Relaxed structures: SrMgAu2Ga2

In SrMgAu2Ga2, one Mg atom in 9 was replaced by In or Sn. All runs used one cell of 54 atoms, in which the atoms and the lattice relaxed.

SrMgAu2Ga2 (P-3m1), relaxed in PBEsol:
{"group": "P-3m1", "cell": {"a": 4.451, "c": 7.332}, "sites": [["Au", "2d", "1/3", "2/3", 0.6874], ["Ga", "2d", "1/3", "2/3", 0.2972], ["Mg", "1b", 0, 0, 0.5], ["Sr", "1a", 0, 0, 0]]}

SrMgAu2Ga2 (P-3m1), relaxed in HSE06:
{"group": "P-3m1", "cell": {"a": 4.491, "c": 7.46}, "sites": [["Au", "2d", "1/3", "2/3", 0.3148], ["Ga", "2d", "1/3", "2/3", 0.6989], ["Mg", "1b", 0, 0, 0.5], ["Sr", "1a", 0, 0, 0]]}

In substituting for Mg in SrMgAu2Ga2 (P-3m1), 1 in 9, relaxed in r2SCAN:
{"group": "R-3m", "cell": {"a": 13.395, "c": 22.373}, "sites": [["Au", "18h", 0.1097, 0.5548, 0.73], ["Au", "18h", 0.1104, 0.2207, 0.729], ["Au", "18h", 0.1111, 0.5555, 0.0626], ["Ga", "18h", 0.1088, 0.5544, 0.5973], ["Ga", "18h", 0.1106, 0.5553, 0.9337], ["Ga", "18h", 0.1107, 0.2215, 0.6006], ["In", "3a", 0, 0, 0], ["Mg", "6c", 0, 0, 0.3333], ["Mg", "18f", 0, 0.333, 0], ["Sr", "3b", 0, 0, 0.5], ["Sr", "6c", 0, 0, 0.1671], ["Sr", "18g", 0, 0.3319, 0.5]]}

In substituting for Mg in SrMgAu2Ga2 (P-3m1), 1 in 9, relaxed in PBEsol:
{"group": "R-3m", "cell": {"a": 13.359, "c": 22.014}, "sites": [["Au", "18h", 0.1098, 0.5549, 0.7299], ["Au", "18h", 0.1104, 0.2208, 0.7292], ["Au", "18h", 0.1111, 0.5556, 0.0626], ["Ga", "18h", 0.109, 0.5545, 0.5963], ["Ga", "18h", 0.1106, 0.5553, 0.9327], ["Ga", "18h", 0.1108, 0.2216, 0.5997], ["In", "3a", 0, 0, 0], ["Mg", "6c", 0, 0, 0.3333], ["Mg", "18f", 0, 0.3329, 0], ["Sr", "3b", 0, 0, 0.5], ["Sr", "6c", 0, 0, 0.167], ["Sr", "18g", 0, 0.3318, 0.5]]}

In substituting for Mg in SrMgAu2Ga2 (P-3m1), 1 in 9, relaxed in HSE06:
{"group": "R-3m", "cell": {"a": 13.48, "c": 22.39}, "sites": [["Au", "18h", 0.1097, 0.5548, 0.7293], ["Au", "18h", 0.1103, 0.2207, 0.7286], ["Au", "18h", 0.1111, 0.5555, 0.0622], ["Ga", "18h", 0.1089, 0.5545, 0.5978], ["Ga", "18h", 0.1106, 0.5553, 0.934], ["Ga", "18h", 0.1107, 0.2215, 0.6009], ["In", "3a", 0, 0, 0], ["Mg", "6c", 0, 0, 0.3332], ["Mg", "18f", 0, 0.3331, 0], ["Sr", "3b", 0, 0, 0.5], ["Sr", "6c", 0, 0, 0.1672], ["Sr", "18g", 0, 0.332, 0.5]]}

Sn substituting for Mg in SrMgAu2Ga2 (P-3m1), 1 in 9, relaxed in r2SCAN:
{"group": "R-3m", "cell": {"a": 13.411, "c": 22.336}, "sites": [["Au", "18h", 0.1088, 0.5544, 0.7304], ["Au", "18h", 0.11, 0.22, 0.7292], ["Au", "18h", 0.1111, 0.2222, 0.3959], ["Ga", "18h", 0.1079, 0.554, 0.5962], ["Ga", "18h", 0.1103, 0.5551, 0.934], ["Ga", "18h", 0.1106, 0.2212, 0.6011], ["Mg", "6c", 0, 0, 0.3333], ["Mg", "18f", 0, 0.3329, 0], ["Sn", "3a", 0, 0, 0], ["Sr", "3b", 0, 0, 0.5], ["Sr", "6c", 0, 0, 0.1671], ["Sr", "18g", 0, 0.3312, 0.5]]}

Sn substituting for Mg in SrMgAu2Ga2 (P-3m1), 1 in 9, relaxed in PBEsol:
{"group": "R-3m", "cell": {"a": 13.374, "c": 21.984}, "sites": [["Au", "18h", 0.1088, 0.5544, 0.7305], ["Au", "18h", 0.1101, 0.2202, 0.7296], ["Au", "18h", 0.1111, 0.2221, 0.3959], ["Ga", "18h", 0.1081, 0.5541, 0.595], ["Ga", "18h", 0.1103, 0.5551, 0.9329], ["Ga", "18h", 0.1106, 0.2212, 0.6002], ["Mg", "6c", 0, 0, 0.3333], ["Mg", "18f", 0, 0.3326, 0], ["Sn", "3a", 0, 0, 0], ["Sr", "3b", 0, 0, 0.5], ["Sr", "6c", 0, 0, 0.167], ["Sr", "18g", 0, 0.331, 0.5]]}

Sn substituting for Mg in SrMgAu2Ga2 (P-3m1), 1 in 9, relaxed in HSE06:
{"group": "R-3m", "cell": {"a": 13.488, "c": 22.371}, "sites": [["Au", "18h", 0.1088, 0.5544, 0.7299], ["Au", "18h", 0.1101, 0.2202, 0.729], ["Au", "18h", 0.1111, 0.2222, 0.3954], ["Ga", "18h", 0.1084, 0.5542, 0.5964], ["Ga", "18h", 0.1104, 0.5552, 0.9343], ["Ga", "18h", 0.1106, 0.2211, 0.6013], ["Mg", "6c", 0, 0, 0.3333], ["Mg", "18f", 0, 0.3329, 0], ["Sn", "3a", 0, 0, 0], ["Sr", "3b", 0, 0, 0.5], ["Sr", "6c", 0, 0, 0.1672], ["Sr", "18g", 0, 0.3312, 0.5]]}
